Relaxed structures: Rh

One point defect at a time was put into pure Rh: Rh vacancy; Rh interstitial; H interstitial. The perfect cell has 27 atoms. Its lattice was held, and the atoms relaxed.

A neutral Rh interstitial in Rh (Fm-3m), 27-atom cell, relaxed in r2SCAN (VASP):
{"group": "Fm-3m", "cell": {"a": 11.416}, "sites": [["Rh", "4a", 0, 0, 0], ["Rh", "4b", 0, 0, 0.5], ["Rh", "24e", 0, 0, 0.301], ["Rh", "32f", 0.165, 0.165, 0.335], ["Rh", "48h", 0, 0.1689, 0.1689]]}

A neutral H interstitial in Rh (Fm-3m), 27-atom cell, relaxed in r2SCAN (VASP):
{"group": "Fm-3m", "cell": {"a": 11.416}, "sites": [["H", "4b", 0, 0, 0.5], ["Rh", "4a", 0, 0, 0], ["Rh", "24e", 0, 0, 0.33], ["Rh", "32f", 0.1671, 0.1671, 0.3329], ["Rh", "48h", 0, 0.1667, 0.1667]]}
